Monoclinic V2CGe from first principles

This crystal was derived from V2CGe (P63/mmc) by relaxing it anew from a structure of space group C2/m.

Method
We optimised the atoms and lattice with plane-wave r2SCAN, keeping the symmetry. For comparison we relaxed it with PBEsol.

Computing times, on virtual CPUs of a shared AMD EPYC server
Method | k-points | One run
r2SCAN | 14×14×6 | 49 s on 1 CPU
PBEsol | 14×14×6 | 28 s on 1 CPU
HSE06 | 11×11×5 | 51 s on 2 CPUs
PBEsol+DMFT (w2dynamics) | 16×16×6 | not given
One run is the wall time to compute the 4-atom cell from scratch, at fixed geometry with those k-points, plus any analysis of its bands, orbitals and charges, which differs between methods. DMFT's k-points and times are for primitive cells, which can have fewer atoms, and one run covers its bands and all the iterations of its loop.

The formation energy's elemental references include diamond-cubic C. The plasma energy is the unscreened one, from the bands' slopes on the Fermi surface, which was sampled on a fine grid of its own, and not on the k-mesh. It is not the plasmon's energy, which is shifted by transitions between bands. Among metals that have been measured, Drude fits to optical data mostly come within 10% of such values for simple and noble metals. They are up to about 40% lower for transition metals and their compounds, and lower still for strongly correlated ones. The mean over directions is a root mean square. The product ρλ of resistivity and mean free path follows from the Fermi surface alone, which was sampled on a fine grid of its own, and not on the k-mesh. It assumes one mean free path λ for all electrons, and gives neither ρ nor λ by itself. The smaller it is, the less resistivity a thin film's or wire's surfaces add. As a guide to real films it is rough: among metals that have been measured, fits to resistivity against thickness match it for some, and are larger for most, at times tenfold. The mean over directions is a harmonic one.

Structure
The crystal is monoclinic (C2/m). Its primitive cell in POSCAR format:
V2CGe
1.0
2.5359 -1.4944 0.0167
2.5359 1.4944 0.0167
-1.4408 0 6.3368
C V Ge
1 2 1
Direct
0.5 0.5 0.5
0.2092 0.2092 0.6677
0.7908 0.7908 0.3323
0 0 0

Properties
Formation energy (eV/atom): r2SCAN gives −0.472, PBEsol gives −0.501
Volume per atom (Å³): r2SCAN gives 12.02, PBEsol gives 11.79
Drude plasma energy (mean over directions), in eV: r2SCAN gives 5.18, PBEsol gives 5.17
Resistivity times mean free path, ρλ (mean over directions), in 10⁻¹⁶ Ω m²: r2SCAN gives 7.8, PBEsol gives 7.6

It has no band gap in r2SCAN, and the states at the Fermi level are mainly V d. It has none in HSE06 either. Dynamical mean-field theory (PBEsol+DMFT in w2dynamics; U = 4.9 eV and J = 0.64 eV on V d) describes the paramagnet at 600 K. Such results depend on U and J. The paramagnet is a Fermi liquid. It has a mass enhancement of 1.2 and no large unscreened d moment.

Experiment
A sample of this composition has been made, with a cell that fits P63/mmc (Rackl, 2020).

Stability
At 0 K, PBEsol finds it unstable against strain. The machine-learned potential SevenNet-0 relaxes the crystal into a higher symmetry, or very nearly so. In r2SCAN another structure, of space group P63/mmc, lies 94 meV/atom lower.